Relaxed structures: Sc2InN3

In Sc2InN3, every In atom was replaced by Al, Ga or Y. Each began in the structure of Sc2InN3, and the atoms and the lattice relaxed within its symmetry.

Sc2YN3 (P-3m1), held on the lattice of Sc2InN3, relaxed in PBE (VASP):
{"group": "P-3m1", "cell": {"a": 3.255, "c": 7.871}, "sites": [["N", "1a", 0, 0, 0], ["N", "2d", "1/3", "2/3", 0.6804], ["Sc", "2d", "1/3", "2/3", 0.1594], ["Y", "1b", 0, 0, 0.5]]}
